Relaxed structures: Pd2AuIn2

Films of Pd2AuIn2 with (100) faces were cut to different thicknesses. Each has the bulk's composition, and bare surfaces. Indices refer to the conventional cell of the ordered crystal (P4/mbm). The in-plane lattice was held at the bulk's, and all atoms relaxed.

Pd2AuIn2 (P4/mbm), relaxed in PBEsol (VASP):
{"group": "P4/mbm", "cell": {"a": 7.372, "c": 3.272}, "sites": [["Au", "2a", 0, 0, 0], ["In", "4h", 0.1626, 0.3374, 0.5], ["Pd", "4g", 0.1371, 0.6371, 0]]}

The (100) surface of Pd2AuIn2 (P4/mbm), 3.7 Å film, relaxed in r2SCAN (VASP):
5
Lattice="7.4238 0 0 0 3.3156 0 0 0 15.3949" pbc="T T F"
Pd 4.135 0 6.368
In 2.124 1.658 7.141
Au 0 0 7.697
In 5.299 1.658 8.254
Pd 3.289 0 9.027

The (100) surface of Pd2AuIn2 (P4/mbm), 3.7 Å film, relaxed in PBEsol (VASP):
5
Lattice="7.3719 0 0 0 3.2726 0 0 0 15.3949" pbc="T T F"
Pd 4.153 0 6.392
In 2.119 1.636 7.1
Au 0 0 7.697
In 5.253 1.636 8.295
Pd 3.219 0 9.003

The (100) surface of Pd2AuIn2 (P4/mbm), 7.4 Å film, relaxed in r2SCAN (VASP):
10
Lattice="7.4238 0 0 0 3.3156 0 0 0 19.0801" pbc="T T F"
Pd 4.339 0 6.568
Au 7.271 0 7.028
In 2.111 1.658 7.048
In 5.385 1.658 8.458
Pd 3.167 0 9.072
Pd 6.879 0 10.008
In 1.673 1.658 10.622
In 5.823 1.658 12.032
Au 3.559 0 12.052
Pd 0.627 0 12.512

The (100) surface of Pd2AuIn2 (P4/mbm), 7.4 Å film, relaxed in PBEsol (VASP):
10
Lattice="7.3719 0 0 0 3.2726 0 0 0 19.0801" pbc="T T F"
Pd 4.317 0 6.586
Au 7.208 0 7.061
In 2.094 1.636 7.062
In 5.341 1.636 8.483
Pd 3.156 0 9.073
Pd 6.842 0 10.007
In 1.655 1.636 10.597
Au 3.522 0 12.019
In 5.78 1.636 12.018
Pd 0.631 0 12.494

The (100) surface of Pd2AuIn2 (P4/mbm), 11.1 Å film, relaxed in r2SCAN (VASP):
15
Lattice="7.4238 0 0 0 3.3156 0 0 0 22.7652" pbc="T T F"
Pd 4.257 0 6.488
In 1.967 1.658 6.744
Au 7.17 0 7.259
In 5.141 1.658 8.494
Pd 2.844 0 8.815
Pd 6.501 0 10.219
In 1.356 1.658 10.355
Au 3.712 0 11.383
In 6.068 1.658 12.41
Pd 0.923 0 12.546
Pd 4.579 0 13.95
In 2.283 1.658 14.271
Au 0.254 0 15.506
In 5.456 1.658 16.021
Pd 3.167 0 16.277

The (100) surface of Pd2AuIn2 (P4/mbm), 11.1 Å film, relaxed in PBEsol (VASP):
15
Lattice="7.3719 0 0 0 3.2726 0 0 0 22.7652" pbc="T T F"
Pd 4.401 0 6.515
In 2.14 1.636 6.698
Au 0.009 0 7.577
In 5.179 1.636 8.54
Pd 2.897 0 8.801
In 1.322 1.636 10.243
Pd 6.407 0 10.326
Au 3.686 0 11.383
Pd 0.965 0 12.439
In 6.05 1.636 12.522
Pd 4.475 0 13.965
In 2.193 1.636 14.225
Au 7.363 0 15.188
In 5.232 1.636 16.067
Pd 2.971 0 16.25
